Relaxed structures: In7GaSe8

Sheets with different numbers of (0001) layers were taken from layered In7GaSe8, stacked as in the bulk. Each sheet stands free in vacuum, and its atoms and in-plane lattice relaxed.

In7GaSe8 (R3m), relaxed in rVV10 (our DFT code):
{"group": "R3m", "cell": {"a": 8.17, "c": 24.926}, "sites": [["Ga", "3a", 0, 0, 0.5018], ["In", "3a", 0, 0, 0.3937], ["In", "9b", 0.0014, 0.5007, 0.3867], ["In", "9b", 0.0035, 0.5018, 0.5001], ["Se", "3a", 0, 0, 0.6675], ["Se", "3a", 0, 0, 0.8873], ["Se", "9b", 0.1699, 0.3399, 0.0038], ["Se", "9b", 0.1742, 0.3483, 0.2156]]}

In7GaSe8 (R3m), relaxed in r2SCAN+D3(BJ) (our DFT code):
{"group": "R3m", "cell": {"a": 7.978, "c": 25.184}, "sites": [["Ga", "3a", 0, 0, 0.4996], ["In", "3a", 0, 0, 0.6045], ["In", "9b", 0.1678, 0.3355, 0.9451], ["In", "9b", 0.1689, 0.3379, 0.8349], ["Se", "3a", 0, 0, 0.1152], ["Se", "3a", 0, 0, 0.3301], ["Se", "9b", 0.0068, 0.5034, 0.3265], ["Se", "9b", 0.015, 0.5075, 0.1207]]}

In7GaSe8 (R3m), relaxed in r2SCAN+rVV10 (our DFT code):
{"group": "R3m", "cell": {"a": 7.971, "c": 25.135}, "sites": [["Ga", "3a", 0, 0, 0.4994], ["In", "3a", 0, 0, 0.6045], ["In", "9b", 0.1678, 0.3355, 0.9452], ["In", "9b", 0.169, 0.3379, 0.8348], ["Se", "3a", 0, 0, 0.1148], ["Se", "3a", 0, 0, 0.3304], ["Se", "9b", 0.0069, 0.5035, 0.3269], ["Se", "9b", 0.0149, 0.5075, 0.1203]]}

In7GaSe8 (R3m), relaxed in vdW-DF (SIESTA):
{"group": "R3m", "cell": {"a": 8.35, "c": 26.304}, "sites": [["Ga", "3a", 0, 0, 0.4993], ["In", "3a", 0, 0, 0.395], ["In", "9b", 0.0016, 0.5008, 0.3889], ["In", "9b", 0.0036, 0.5018, 0.4982], ["Se", "3a", 0, 0, 0.6719], ["Se", "3a", 0, 0, 0.8829], ["Se", "9b", 0.1695, 0.3389, 0.0082], ["Se", "9b", 0.174, 0.348, 0.2115]]}

A sheet of In7GaSe8 (R3m), 1 layer, relaxed in HSE06+D3 (VASP):
16
Lattice="7.9805 0 0 -3.9903 6.9113 0 0 0 18.4784" pbc="T T F"
Se 0 0 6.53
Se -1.906 3.507 6.676
Se 1.906 3.507 6.676
Se 0 6.809 6.676
Ga 0 4.608 7.828
In 1.964 1.134 7.864
In 6.016 1.134 7.864
In 3.99 4.643 7.864
In 0 4.608 10.482
In 1.978 1.142 10.645
In 6.003 1.142 10.645
In 3.99 4.628 10.645
Se -1.961 3.475 11.851
Se 1.961 3.475 11.851
Se 0 6.872 11.851
Se 0 0 11.953

A sheet of In7GaSe8 (R3m), 1 layer, relaxed in rVV10 (our DFT code):
16
Lattice="8.1232 0 0 -4.0616 7.0349 0 0 0 18.4784" pbc="T T F"
Se 0 0 6.473
Se -1.94 3.57 6.616
Se 1.94 3.57 6.616
Se 0 6.93 6.616
In 2.001 1.155 7.845
In 6.122 1.155 7.845
Ga 0 4.69 7.8
In 4.062 4.724 7.845
In 0 4.69 10.492
In 2.015 1.164 10.668
In 6.108 1.164 10.668
In 4.062 4.708 10.668
Se -1.993 3.539 11.911
Se 1.993 3.539 11.911
Se 0 6.991 11.911
Se 0 0 12.013

A sheet of In7GaSe8 (R3m), 1 layer, relaxed in r2SCAN+D3(BJ) (our DFT code):
16
Lattice="7.968 0 0 -3.984 6.9005 0 0 0 18.4784" pbc="T T F"
Se 0 0 6.516
Se -1.902 3.502 6.669
Se 1.902 3.502 6.669
Se 0 6.797 6.669
Ga 0 4.6 7.821
In 1.958 1.131 7.869
In 6.01 1.131 7.869
In 3.984 4.639 7.869
In 0 4.6 10.467
In 1.973 1.139 10.645
In 5.995 1.139 10.645
In 3.984 4.622 10.645
Se -1.955 3.472 11.858
Se 1.955 3.472 11.858
Se 0 6.858 11.858
Se 0 0 11.969

A sheet of In7GaSe8 (R3m), 1 layer, relaxed in r2SCAN+rVV10 (our DFT code):
16
Lattice="7.9518 0 0 -3.9759 6.8865 0 0 0 18.4784" pbc="T T F"
Se 0 0 6.513
Se -1.9 3.494 6.666
Se 1.9 3.494 6.666
Se 0 6.784 6.666
Ga 0 4.591 7.819
In 1.954 1.128 7.871
In 5.998 1.128 7.871
In 3.976 4.63 7.871
In 0 4.591 10.463
In 1.969 1.137 10.645
In 5.983 1.137 10.645
In 3.976 4.613 10.645
Se -1.95 3.465 11.861
Se 1.95 3.465 11.861
Se 0 6.843 11.861
Se 0 0 11.973

A sheet of In7GaSe8 (R3m), 1 layer, relaxed in vdW-DF (SIESTA):
16
Lattice="8.3154 0 0 -4.1577 7.2013 0 0 0 18.4784" pbc="T T F"
Se 0 0 6.446
Se -1.988 3.653 6.583
Se 1.988 3.653 6.583
Se 0 7.096 6.583
In 2.051 1.184 7.818
In 6.264 1.184 7.818
Ga 0 4.801 7.787
In 4.158 4.833 7.818
In 0 4.801 10.529
In 2.065 1.192 10.69
In 6.25 1.192 10.69
In 4.158 4.817 10.69
Se -2.046 3.62 11.942
Se 2.046 3.62 11.942
Se 0 7.164 11.942
Se 0 0 12.035

A sheet of In7GaSe8 (R3m), 2 layers, relaxed in HSE06+D3 (VASP):
32
Lattice="7.9867 0 0 -3.9933 6.9167 0 0 0 26.7868" pbc="T T F"
Se 0 0 6.447
Se -1.907 3.51 6.585
Se 1.907 3.51 6.585
Se 0 6.813 6.585
Ga 0 4.611 7.738
In 1.969 1.137 7.772
In 6.018 1.137 7.772
In 3.993 4.643 7.772
In 0 4.611 10.393
In 1.982 1.144 10.553
In 6.005 1.144 10.553
In 3.993 4.628 10.553
Se 0 0 11.845
Se -1.962 3.479 11.755
Se 1.962 3.479 11.755
Se 0 6.876 11.755
Se 3.993 2.306 14.937
Se 0 2.203 15.082
Se -2.085 5.815 15.082
Se 2.085 5.815 15.082
Ga 0 0 16.232
In 3.993 0.034 16.262
In 2.026 3.441 16.262
In 5.961 3.441 16.262
In 0 0 18.886
In 3.993 0.02 19.043
In 2.014 3.448 19.043
In 5.973 3.448 19.043
Se 0 2.267 20.248
Se -2.03 5.783 20.248
Se 2.03 5.783 20.248
Se 3.993 2.306 20.348

A sheet of In7GaSe8 (R3m), 2 layers, relaxed in rVV10 (our DFT code):
32
Lattice="8.143 0 0 -4.0715 7.052 0 0 0 26.7868" pbc="T T F"
Se 0 0 6.473
Se -1.944 3.579 6.6
Se 1.944 3.579 6.6
Se 0 6.946 6.6
In 2.011 1.161 7.829
In 6.132 1.161 7.829
Ga 0 4.701 7.778
In 4.071 4.729 7.829
In 0 4.701 10.472
In 2.027 1.17 10.653
In 6.116 1.17 10.653
In 4.071 4.712 10.653
Se -1.994 3.55 11.893
Se 1.994 3.55 11.893
Se 0 7.004 11.893
Se 0 0 11.971
Se 4.071 2.351 14.805
Se 0 2.246 14.946
Se -2.126 5.929 14.946
Se 2.126 5.929 14.946
Ga 0 0 16.129
In 4.071 0.032 16.169
In 2.064 3.51 16.169
In 6.079 3.51 16.169
In 0 0 18.821
In 4.071 0.018 18.994
In 2.051 3.517 18.994
In 6.092 3.517 18.994
Se 0 2.308 20.232
Se -2.072 5.898 20.232
Se 2.072 5.898 20.232
Se 4.071 2.351 20.333

A sheet of In7GaSe8 (R3m), 2 layers, relaxed in r2SCAN+D3(BJ) (our DFT code):
32
Lattice="7.9737 0 0 -3.9868 6.9054 0 0 0 26.7868" pbc="T T F"
Se 0 0 6.481
Se -1.904 3.504 6.621
Se 1.904 3.504 6.621
Se 0 6.802 6.621
In 1.964 1.134 7.823
In 6.009 1.134 7.823
Ga 0 4.604 7.768
In 3.987 4.637 7.823
In 0 4.604 10.412
In 1.98 1.143 10.6
In 5.994 1.143 10.6
In 3.987 4.619 10.6
Se -1.951 3.477 11.81
Se 1.951 3.477 11.81
Se 0 6.857 11.81
Se 0 0 11.903
Se 3.987 2.302 14.878
Se 0 2.198 15.03
Se -2.084 5.807 15.03
Se 2.084 5.807 15.03
Ga 0 0 16.181
In 3.987 0.037 16.224
In 2.025 3.434 16.224
In 5.949 3.434 16.224
In 0 0 18.825
In 3.987 0.021 19
In 2.012 3.442 19
In 5.962 3.442 19
Se 0 2.26 20.212
Se -2.03 5.775 20.212
Se 2.03 5.775 20.212
Se 3.987 2.302 20.322

A sheet of In7GaSe8 (R3m), 2 layers, relaxed in r2SCAN+rVV10 (our DFT code):
32
Lattice="7.9617 0 0 -3.9809 6.8951 0 0 0 26.7868" pbc="T T F"
Se 0 0 6.484
Se -1.902 3.498 6.622
Se 1.902 3.498 6.622
Se 0 6.793 6.622
In 1.961 1.132 7.83
In 6.001 1.132 7.83
Ga 0 4.597 7.77
In 3.981 4.631 7.83
In 0 4.597 10.414
In 1.977 1.141 10.605
In 5.985 1.141 10.605
In 3.981 4.612 10.605
Se -1.947 3.472 11.82
Se 1.947 3.472 11.82
Se 0 6.845 11.82
Se 0 0 11.913
Se 3.981 2.298 14.868
Se 0 2.195 15.02
Se -2.08 5.797 15.02
Se 2.08 5.797 15.02
Ga 0 0 16.174
In 3.981 0.037 16.22
In 2.023 3.429 16.22
In 5.939 3.429 16.22
In 0 0 18.818
In 3.981 0.022 18.995
In 2.009 3.437 18.995
In 5.953 3.437 18.995
Se 0 2.256 20.21
Se -2.027 5.767 20.21
Se 2.027 5.767 20.21
Se 3.981 2.298 20.321

A sheet of In7GaSe8 (R3m), 2 layers, relaxed in vdW-DF (SIESTA):
32
Lattice="8.3363 0 0 -4.1681 7.2194 0 0 0 26.7868" pbc="T T F"
Se 0 0 6.236
Se -1.993 3.662 6.362
Se 1.993 3.662 6.362
Se 0 7.114 6.362
In 2.06 1.189 7.595
In 6.277 1.189 7.595
Ga 0 4.813 7.559
In 4.168 4.841 7.595
In 0 4.813 10.302
In 2.073 1.197 10.469
In 6.263 1.197 10.469
In 4.168 4.826 10.469
Se -2.048 3.631 11.716
Se 2.048 3.631 11.716
Se 0 7.178 11.716
Se 0 0 11.798
Se 4.168 2.406 14.986
Se 0 2.299 15.119
Se -2.177 6.07 15.119
Se 2.177 6.07 15.119
Ga 0 0 16.324
In 4.168 0.029 16.347
In 2.109 3.595 16.347
In 6.227 3.595 16.347
In 0 0 19.067
In 4.168 0.014 19.221
In 2.096 3.603 19.221
In 6.24 3.603 19.221
Se 0 2.371 20.472
Se -2.115 6.034 20.472
Se 2.115 6.034 20.472
Se 4.168 2.406 20.557
